Monoclinic IrCu3Al8 from first principles

This crystal was modelled from RhCu3Al8 (C2; itself made from Al2Cu by substitution) by replacing Rh by Ir.

Method
Structure relaxed by PBE in the program VASP. Relaxed separately: the machine-learned potential SevenNet-0.

Computing times, on virtual CPUs of a shared server
Method | k-points | One run
PBE (VASP) | 7×7×4 | not given
r2SCAN (GPAW) | 7×7×4 | 4.3 min on 8 CPUs
SevenNet-0 | n/a | under 1 s on 1 CPU
One run is the wall time to compute the 12-atom cell from scratch, at fixed geometry with those k-points, plus any analysis of its bands, orbitals and charges, which differs between methods.

The density of states is a broadened average over interpolated bands, and can be 20% or more from the value at the Fermi level itself.

Structure
The crystal is monoclinic (C2). Its primitive cell in POSCAR format:
IrCu3Al8
1.0
3.8529 -3.0427 -0.0102
3.8529 3.0427 -0.0102
-1.7339 0 7.7823
Al Cu Ir
8 3 1
Direct
0.2369 0.6615 0.7956
0.8234 0.2646 0.7105
0.6704 0.733 0.5436
0.267 0.3296 0.4564
0.7354 0.1766 0.2895
0.3385 0.7631 0.2044
0.1683 0.2371 0.0455
0.7629 0.8317 0.9545
0.8857 0.6329 0.2616
0.1207 0.8793 0.5
0.3671 0.1143 0.7384
0.6236 0.3764 0

Stability
At 0 K, SevenNet-0 finds no imaginary vibration in a supercell of 48 atoms.

Properties
Method | Formation energy (eV/atom) | Volume per atom (Å³) | Bulk modulus (GPa) | Density of states within 0.4 eV of E_F (states/eV per atom)
PBE | −0.298 | 15.20 | n/a | 0.35
SevenNet-0 | −0.348 | 15.12 | 95 | n/a

It has no band gap in PBE.